Relaxed structures: BaPbN2C2S2Cl2

A uniaxial stress strained BaPbN2C2S2Cl2 along [010]. Positive strain is tensile. Indices refer to the conventional cell of the ordered crystal (Pm). The atoms and the rest of the lattice relaxed, so that the only stress is the imposed one.

BaPbN2C2S2Cl2 (Pm), relaxed in PBEsol (VASP):
{"group": "Pm", "cell": {"a": 5.733, "b": 4.424, "c": 8.552, "beta": 99.98}, "sites": [["Ba", "1a", 0.208, 0, 0.305], ["C", "1a", 0.3905, 0, 0.8412], ["C", "1b", 0.6082, 0.5, 0.1484], ["Cl", "1a", 0.7511, 0, 0.4644], ["Cl", "1b", 0.2617, 0.5, 0.562], ["N", "1a", 0.5849, 0, 0.8101], ["N", "1b", 0.4209, 0.5, 0.1894], ["Pb", "1b", 0.7841, 0.5, 0.7018], ["S", "1a", 0.1264, 0, 0.8856], ["S", "1b", 0.8642, 0.5, 0.092]]}

BaPbN2C2S2Cl2 (Pm), -0.8% uniaxial strain along [010], relaxed in PBEsol (VASP):
{"group": "Pm", "cell": {"a": 5.734, "b": 4.388, "c": 8.599, "beta": 99.64}, "sites": [["Ba", "1a", 0.2046, 0, 0.3059], ["C", "1a", 0.3922, 0, 0.8403], ["C", "1b", 0.6072, 0.5, 0.1488], ["Cl", "1a", 0.7469, 0, 0.4641], ["Cl", "1b", 0.2536, 0.5, 0.5624], ["N", "1a", 0.5866, 0, 0.8095], ["N", "1b", 0.4197, 0.5, 0.1898], ["Pb", "1b", 0.798, 0.5, 0.7013], ["S", "1a", 0.1278, 0, 0.8855], ["S", "1b", 0.8633, 0.5, 0.0924]]}

BaPbN2C2S2Cl2 (Pm), -1.6% uniaxial strain along [010], relaxed in PBEsol (VASP):
{"group": "Pm", "cell": {"a": 5.74, "b": 4.353, "c": 8.656, "beta": 99.53}, "sites": [["Ba", "1a", 0.2035, 0, 0.3064], ["C", "1a", 0.3924, 0, 0.8398], ["C", "1b", 0.6076, 0.5, 0.1493], ["Cl", "1a", 0.7458, 0, 0.4641], ["Cl", "1b", 0.2528, 0.5, 0.5623], ["N", "1a", 0.5864, 0, 0.8087], ["N", "1b", 0.4204, 0.5, 0.1904], ["Pb", "1b", 0.7995, 0.5, 0.7008], ["S", "1a", 0.1288, 0, 0.8857], ["S", "1b", 0.863, 0.5, 0.0925]]}

BaPbN2C2S2Cl2 (Pm), -2.4% uniaxial strain along [010], relaxed in PBEsol (VASP):
{"group": "Pm", "cell": {"a": 5.744, "b": 4.318, "c": 8.717, "beta": 99.43}, "sites": [["Ba", "1a", 0.2025, 0, 0.3071], ["C", "1a", 0.3925, 0, 0.8392], ["C", "1b", 0.608, 0.5, 0.1499], ["Cl", "1a", 0.7448, 0, 0.4641], ["Cl", "1b", 0.2527, 0.5, 0.5623], ["N", "1a", 0.5863, 0, 0.8081], ["N", "1b", 0.421, 0.5, 0.1909], ["Pb", "1b", 0.8, 0.5, 0.7001], ["S", "1a", 0.1295, 0, 0.8856], ["S", "1b", 0.8627, 0.5, 0.0927]]}

BaPbN2C2S2Cl2 (Pm), -2.4% uniaxial strain along [010], other dimensions held, relaxed in PBEsol (VASP):
{"group": "Pm", "cell": {"a": 5.732, "b": 4.318, "c": 8.551, "beta": 99.93}, "sites": [["Ba", "1a", 0.2043, 0, 0.3055], ["C", "1a", 0.3922, 0, 0.8424], ["C", "1b", 0.6074, 0.5, 0.1468], ["Cl", "1a", 0.747, 0, 0.462], ["Cl", "1b", 0.2579, 0.5, 0.5643], ["N", "1a", 0.5868, 0, 0.8117], ["N", "1b", 0.4194, 0.5, 0.1869], ["Pb", "1b", 0.7928, 0.5, 0.7019], ["S", "1a", 0.1285, 0, 0.8876], ["S", "1b", 0.8636, 0.5, 0.091]]}
